Relaxed structures: In2Ga5AlN8

Biaxial strain was applied to In2Ga5AlN8 in the (0001) plane. Positive strain is tensile. Indices refer to the conventional cell of the ordered crystal (P3m1). The atoms and the rest of the lattice relaxed, so that the only stress is the imposed one.

In2Ga5AlN8 (P3m1), relaxed in PBE (Quantum ESPRESSO):
{"group": "P3m1", "cell": {"a": 3.291, "c": 21.583}, "sites": [["Al", "1a", 0, 0, 0.1143], ["Ga", "1a", 0, 0, 0.3736], ["Ga", "1a", 0, 0, 0.6359], ["Ga", "1a", 0, 0, 0.8766], ["Ga", "1c", "2/3", "1/3", 0.7563], ["Ga", "1c", "2/3", "1/3", 0.9972], ["In", "1c", "2/3", "1/3", 0.243], ["In", "1c", "2/3", "1/3", 0.5051], ["N", "1a", 0, 0, 0.2014], ["N", "1a", 0, 0, 0.4638], ["N", "1a", 0, 0, 0.7272], ["N", "1a", 0, 0, 0.9679], ["N", "1c", "2/3", "1/3", 0.0885], ["N", "1c", "2/3", "1/3", 0.3448], ["N", "1c", "2/3", "1/3", 0.6069], ["N", "1c", "2/3", "1/3", 0.8475]]}

In2Ga5AlN8 (P3m1), -1.6% biaxial strain in the (0001) plane, relaxed in PBE (Quantum ESPRESSO):
{"group": "P3m1", "cell": {"a": 3.238, "c": 21.759}, "sites": [["Al", "1a", 0, 0, 0.1144], ["Ga", "1a", 0, 0, 0.374], ["Ga", "1a", 0, 0, 0.6365], ["Ga", "1a", 0, 0, 0.877], ["Ga", "1c", "2/3", "1/3", 0.7568], ["Ga", "1c", "2/3", "1/3", 0.9975], ["In", "1c", "2/3", "1/3", 0.2437], ["In", "1c", "2/3", "1/3", 0.506], ["N", "1a", 0, 0, 0.2006], ["N", "1a", 0, 0, 0.4632], ["N", "1a", 0, 0, 0.7269], ["N", "1a", 0, 0, 0.9673], ["N", "1c", "2/3", "1/3", 0.088], ["N", "1c", "2/3", "1/3", 0.3443], ["N", "1c", "2/3", "1/3", 0.6067], ["N", "1c", "2/3", "1/3", 0.8471]]}

In2Ga5AlN8 (P3m1), -0.8% biaxial strain in the (0001) plane, relaxed in PBE (Quantum ESPRESSO):
{"group": "P3m1", "cell": {"a": 3.265, "c": 21.671}, "sites": [["Al", "1a", 0, 0, 0.1144], ["Ga", "1a", 0, 0, 0.3738], ["Ga", "1a", 0, 0, 0.6362], ["Ga", "1a", 0, 0, 0.8768], ["Ga", "1c", "2/3", "1/3", 0.7565], ["Ga", "1c", "2/3", "1/3", 0.9973], ["In", "1c", "2/3", "1/3", 0.2433], ["In", "1c", "2/3", "1/3", 0.5056], ["N", "1a", 0, 0, 0.201], ["N", "1a", 0, 0, 0.4635], ["N", "1a", 0, 0, 0.727], ["N", "1a", 0, 0, 0.9676], ["N", "1c", "2/3", "1/3", 0.0883], ["N", "1c", "2/3", "1/3", 0.3445], ["N", "1c", "2/3", "1/3", 0.6068], ["N", "1c", "2/3", "1/3", 0.8473]]}

In2Ga5AlN8 (P3m1), +0.8% biaxial strain in the (0001) plane, relaxed in PBE (Quantum ESPRESSO):
{"group": "P3m1", "cell": {"a": 3.317, "c": 21.495}, "sites": [["Al", "1a", 0, 0, 0.1142], ["Ga", "1a", 0, 0, 0.3734], ["Ga", "1a", 0, 0, 0.6356], ["Ga", "1a", 0, 0, 0.8765], ["Ga", "1c", "2/3", "1/3", 0.756], ["Ga", "1c", "2/3", "1/3", 0.997], ["In", "1c", "2/3", "1/3", 0.2426], ["In", "1c", "2/3", "1/3", 0.5046], ["N", "1a", 0, 0, 0.2018], ["N", "1a", 0, 0, 0.4641], ["N", "1a", 0, 0, 0.7274], ["N", "1a", 0, 0, 0.9682], ["N", "1c", "2/3", "1/3", 0.0888], ["N", "1c", "2/3", "1/3", 0.3449], ["N", "1c", "2/3", "1/3", 0.607], ["N", "1c", "2/3", "1/3", 0.8478]]}

In2Ga5AlN8 (P3m1), +1.6% biaxial strain in the (0001) plane, relaxed in PBE (Quantum ESPRESSO):
{"group": "P3m1", "cell": {"a": 3.344, "c": 21.406}, "sites": [["Al", "1a", 0, 0, 0.1141], ["Ga", "1a", 0, 0, 0.3733], ["Ga", "1a", 0, 0, 0.6353], ["Ga", "1a", 0, 0, 0.8763], ["Ga", "1c", "2/3", "1/3", 0.7558], ["Ga", "1c", "2/3", "1/3", 0.9969], ["In", "1c", "2/3", "1/3", 0.2422], ["In", "1c", "2/3", "1/3", 0.5042], ["N", "1a", 0, 0, 0.2021], ["N", "1a", 0, 0, 0.4644], ["N", "1a", 0, 0, 0.7276], ["N", "1a", 0, 0, 0.9685], ["N", "1c", "2/3", "1/3", 0.0891], ["N", "1c", "2/3", "1/3", 0.3451], ["N", "1c", "2/3", "1/3", 0.6071], ["N", "1c", "2/3", "1/3", 0.848]]}

In2Ga5AlN8 (P3m1), +1.6% biaxial strain in the (0001) plane, other dimensions held, relaxed in PBE (Quantum ESPRESSO):
{"group": "P3m1", "cell": {"a": 3.344, "c": 21.583}, "sites": [["Al", "1a", 0, 0, 0.1144], ["Ga", "1a", 0, 0, 0.3734], ["Ga", "1a", 0, 0, 0.6355], ["Ga", "1a", 0, 0, 0.8765], ["Ga", "1c", "2/3", "1/3", 0.756], ["Ga", "1c", "2/3", "1/3", 0.9971], ["In", "1c", "2/3", "1/3", 0.2424], ["In", "1c", "2/3", "1/3", 0.5043], ["N", "1a", 0, 0, 0.202], ["N", "1a", 0, 0, 0.4642], ["N", "1a", 0, 0, 0.7274], ["N", "1a", 0, 0, 0.9683], ["N", "1c", "2/3", "1/3", 0.0889], ["N", "1c", "2/3", "1/3", 0.345], ["N", "1c", "2/3", "1/3", 0.6069], ["N", "1c", "2/3", "1/3", 0.8478]]}
